Relaxed structures: Ba2ZrNbO6

Biaxial strain was applied to Ba2ZrNbO6 in the (100) plane. Positive strain is tensile. The atoms and the rest of the lattice relaxed, so that the only stress is the imposed one.

Ba2ZrNbO6 (P4/mmm), -0.8% biaxial strain in the (100) plane, relaxed in PBEsol (VASP):
{"group": "Pmmm", "cell": {"a": 4.092, "b": 4.144, "c": 8.2}, "sites": [["Ba", "2t", 0.5, 0.5, 0.252], ["Nb", "1c", 0, 0, 0.5], ["O", "1b", 0.5, 0, 0], ["O", "1d", 0.5, 0, 0.5], ["O", "1e", 0, 0.5, 0], ["O", "1g", 0, 0.5, 0.5], ["O", "2q", 0, 0, 0.2559], ["Zr", "1a", 0, 0, 0]]}

Ba2ZrNbO6 (P4/mmm), -1.6% biaxial strain in the (100) plane, relaxed in PBEsol (VASP):
{"group": "Pmmm", "cell": {"a": 4.059, "b": 4.164, "c": 8.134}, "sites": [["Ba", "2t", 0.5, 0.5, 0.252], ["Nb", "1c", 0, 0, 0.5], ["O", "1b", 0.5, 0, 0], ["O", "1d", 0.5, 0, 0.5], ["O", "1e", 0, 0.5, 0], ["O", "1g", 0, 0.5, 0.5], ["O", "2q", 0, 0, 0.2557], ["Zr", "1a", 0, 0, 0]]}

Ba2ZrNbO6 (P4/mmm), -2.4% biaxial strain in the (100) plane, relaxed in PBEsol (VASP):
{"group": "Pmmm", "cell": {"a": 4.026, "b": 4.185, "c": 8.068}, "sites": [["Ba", "2t", 0.5, 0.5, 0.2521], ["Nb", "1c", 0, 0, 0.5], ["O", "1b", 0.5, 0, 0], ["O", "1d", 0.5, 0, 0.5], ["O", "1e", 0, 0.5, 0], ["O", "1g", 0, 0.5, 0.5], ["O", "2q", 0, 0, 0.2556], ["Zr", "1a", 0, 0, 0]]}

Ba2ZrNbO6 (P4/mmm), -2.4% biaxial strain in the (100) plane, other dimensions held, relaxed in PBEsol (VASP):
{"group": "Pmmm", "cell": {"a": 4.026, "b": 4.125, "c": 8.068}, "sites": [["Ba", "2t", 0.5, 0.5, 0.2517], ["Nb", "1c", 0, 0, 0.5], ["O", "1b", 0.5, 0, 0], ["O", "1d", 0.5, 0, 0.5], ["O", "1e", 0, 0.5, 0], ["O", "1g", 0, 0.5, 0.5], ["O", "2q", 0, 0, 0.2555], ["Zr", "1a", 0, 0, 0]]}
